Triclinic Mg4Cd2Te3S3 from first principles

Mg4Cd2Te3S3 was modelled from Mg2HgTe3 (Cc) by replacing 50% of the Te by S in an ordered pattern, then replacing Hg by Cd.

The geometry is from r2SCAN (our DFT code, 500 eV cutoff). Single-point runs followed with the hybrid HSE06 (our DFT code). Values from PBEsol (our DFT code) follow a separate relaxation.

Computing times, on virtual CPUs of a shared Intel Xeon server
Method | k-points | One run
r2SCAN (our DFT code) | 4×5×4 | 3.6 min on 4 CPUs
PBEsol (our DFT code) | 4×5×4 | 3.2 min on 4 CPUs
TASK (VASP) | 4×5×4 | not given
r2SCAN+D3(BJ)-ATM (our DFT code) | 4×5×4 | 3.2 min on 2 CPUs
HSE06 (our DFT code) | 3×3×2 | 2 min on 2 CPUs
DSH+SOC (our DFT code) | 3×3×2 | 21 min on 6 CPUs
One run is the wall time to compute the 12-atom cell from scratch, at fixed geometry with those k-points, plus any analysis of its bands, orbitals and charges, which differs between methods. One run of DSH+SOC (our DFT code) leaves out the run for its permittivity.

Spin-orbit coupling is left out of the properties listed below, though the crystal holds Te. The formation energy's elemental references include the S8 molecule.

data_Mg4Cd2Te3S3
_symmetry_space_group_name_H-M 'P1'
_symmetry_Int_Tables_number 1
_cell_length_a 7.464
_cell_length_b 7.478
_cell_length_c 7.481
_cell_angle_alpha 80.64
_cell_angle_beta 60.14
_cell_angle_gamma 70.73
loop_
_atom_site_label
_atom_site_fract_x
_atom_site_fract_y
_atom_site_fract_z
Mg1 0.8766 0.0226 0.2018
Mg2 0.0548 0.5125 0.8333
Mg3 0.7538 0.476 0.5311
Mg4 0.2458 0.0213 0.4635
S1 0.5472 0.1181 0.162
S2 0.7147 0.6193 0.8252
Te1 0.3798 0.6294 0.4967
S3 0.8754 0.1268 0.5022
Te2 0.2011 0.1219 0.8328
Te3 0.0277 0.629 0.1788
Cd1 0.6047 0.9872 0.8303
Cd2 0.4416 0.4833 0.1424

At 0 K, r2SCAN finds no imaginary vibration at the zone centre.

Property | r2SCAN | HSE06 | PBEsol
Band gap (eV) | 2.16 | 2.50 | 1.57
Formation energy (eV/atom) | −1.097 | n/a | −0.881
Volume per atom (Å³) | 28.48 | n/a | 27.99
Mean static permittivity | 8.0 | n/a | 8.7

In r2SCAN the gap is direct; the valence edge is mainly Te p. TASK in the program VASP disagrees on the band gap, giving 3.27 eV.